Relaxed structures from a DFT study of Sn on Te's site in Te (P3121)

They can include metastable forms and reference structures, such as a clean host or a free molecule. Learned potentials proposed many of the starting structures, and made any amorphous part.

A periodic cell (SnTe53), relaxed in DD-RSH-CAM:
54
Lattice="-13.4167 0 0 -6.7084 -11.6192 0 -6.7084 3.8731 11.8911" pbc="T T T"
Te -14.017 -8.758 0.021
Te -9.532 -8.775 0.016
Te -7.319 -4.98 0.019
Te -5.07 -1.057 0.011
Te -9.544 -1.024 0.053
Te -18.535 -9.05 0.257
Te -10 -3.799 1.916
Sn -12.089 -0.001 1.947
Te -12.265 -7.692 1.987
Te -7.805 -7.689 2.025
Te -14.515 -3.912 1.959
Te -5.543 -3.91 1.987
Te -7.72 0.007 1.997
Te -3.31 0 1.976
Te -16.73 -7.793 2.061
Te -11.756 -2.561 3.716
Te -14.007 -6.648 3.941
Te -16.212 -2.863 3.934
Te -7.273 -2.868 3.947
Te -9.476 1.022 3.931
Te -5.052 1.032 3.941
Te -18.475 -6.724 3.987
Te -9.577 -6.608 3.968
Te -13.888 1.128 4.001
Te -14.028 -8.782 5.942
Te -9.567 -1.112 5.926
Te -13.979 -0.969 5.929
Te -18.499 -8.813 5.986
Te -9.578 -8.742 5.952
Te -20.725 -4.933 5.964
Te -16.203 -4.898 5.974
Te -11.794 -4.829 5.95
Te -18.5 -1.054 5.951
Te -12.278 -7.781 7.903
Te -21.231 -7.702 7.944
Te -18.943 -3.852 7.932
Te -14.371 -3.852 7.936
Te -10.088 -3.868 7.929
Te -7.834 -0.053 7.925
Te -16.731 0.022 7.905
Te -12.269 0.049 7.947
Te -16.711 -7.739 7.958
Te -22.94 -6.652 9.918
Te -18.457 -6.708 9.895
Te -13.924 -6.74 9.942
Te -11.773 -2.904 9.899
Te -20.697 -2.816 9.886
Te -16.174 -2.847 9.873
Te -9.577 0.935 9.881
Te -14.02 1.016 9.921
Te -18.495 1.07 9.882
Te -9.629 -1.168 11.872
Te -18.494 -1.022 11.866
Te -20.653 2.779 11.89

A periodic cell (SnTe53, charge -1, net moment 1 μB), relaxed in DD-RSH-CAM:
54
Lattice="-13.4167 0 0 -6.7084 -11.6192 0 -6.7084 3.8731 11.8911" pbc="T T T"
Te -14.009 -8.76 0.011
Te -9.521 -8.769 0.024
Te -7.307 -4.962 0.023
Te -13.955 -1.106 0.031
Te -9.524 -1.032 0.022
Te -5.029 -1.044 0.02
Te -18.535 -9.099 0.256
Te -10.006 -3.784 1.92
Te -16.749 -7.81 2.048
Te -12.255 -7.694 1.984
Te -7.795 -7.692 2.034
Te -14.513 -3.912 1.953
Te -5.532 -3.898 1.992
Sn -12.066 0 1.968
Te -7.726 0.011 1.987
Te -3.242 0.014 1.99
Te -11.76 -2.542 3.713
Te -13.996 -6.667 3.941
Te -16.199 -2.87 3.939
Te -7.264 -2.854 3.947
Te -9.474 1.024 3.936
Te -5.019 1.043 3.936
Te -18.48 -6.746 3.987
Te -9.58 -6.605 3.972
Te -13.923 1.099 3.974
Te -14.021 -8.793 5.95
Te -11.795 -4.833 5.948
Te -9.574 -1.106 5.924
Te -13.986 -0.982 5.935
Te -18.516 -8.837 5.98
Te -9.597 -8.716 5.971
Te -20.719 -4.917 5.964
Te -16.191 -4.905 5.976
Te -18.469 -1.03 5.952
Te -12.271 -7.78 7.929
Te -21.245 -7.687 7.94
Te -16.71 -7.747 7.944
Te -14.355 -3.861 7.942
Te -10.098 -3.861 7.931
Te -18.931 -3.849 7.932
Te -16.709 0.043 7.918
Te -7.833 -0.047 7.924
Te -12.262 0.052 7.934
Te -13.954 -6.772 9.94
Te -22.963 -6.652 9.912
Te -18.436 -6.717 9.896
Te -11.794 -2.912 9.905
Te -20.686 -2.815 9.881
Te -16.161 -2.848 9.876
Te -9.588 0.935 9.868
Te -14.002 1.032 9.903
Te -18.492 1.085 9.876
Te -9.636 -1.157 11.854
Te -18.483 -1.009 11.865

A periodic cell (SnTe53, charge -2), relaxed in DD-RSH-CAM:
54
Lattice="-13.4167 0 0 -6.7084 -11.6192 0 -6.7084 3.8731 11.8911" pbc="T T T"
Te -14.012 -8.765 0.009
Te -9.517 -8.771 0.03
Te -7.3 -4.952 0.021
Te -5.003 -1.041 0.026
Te -13.983 -1.11 0.056
Te -18.521 -9.137 0.259
Te -10.014 -3.769 1.914
Te -16.759 -7.819 2.043
Te -12.249 -7.698 1.986
Te -7.796 -7.704 2.045
Te -14.507 -3.9 1.952
Te -5.534 -3.89 1.995
Sn -12.054 0.007 1.99
Te -7.736 0.013 1.98
Te -3.178 0.019 2
Te -11.755 -2.496 3.694
Te -13.987 -6.677 3.945
Te -16.189 -2.873 3.944
Te -7.267 -2.849 3.946
Te -9.476 1.032 3.941
Te -4.99 1.044 3.932
Te -13.972 1.08 3.94
Te -18.486 -6.761 3.99
Te -9.592 -6.612 3.991
Te -11.804 -4.831 5.943
Te -9.582 -1.095 5.921
Te -14.001 -0.992 5.933
Te -18.537 -8.857 5.971
Te -14.013 -8.804 5.957
Te -9.624 -8.701 5.992
Te -20.725 -4.915 5.965
Te -16.181 -4.911 5.98
Te -18.45 -1.014 5.953
Te -16.711 -7.759 7.934
Te -21.255 -7.677 7.937
Te -18.931 -3.853 7.931
Te -14.339 -3.872 7.947
Te -10.107 -3.85 7.926
Te -7.831 -0.042 7.927
Te -16.695 0.051 7.929
Te -12.261 0.052 7.92
Te -12.264 -7.779 7.955
Te -13.981 -6.792 9.94
Te -22.98 -6.652 9.911
Te -18.424 -6.732 9.899
Te -16.152 -2.855 9.878
Te -11.808 -2.919 9.913
Te -20.688 -2.819 9.878
Te -9.598 0.938 9.861
Te -13.992 1.043 9.885
Te -18.492 1.1 9.867
Te -9.642 -1.144 11.845
Te -18.481 -0.995 11.858
Te -16.217 2.833 11.882
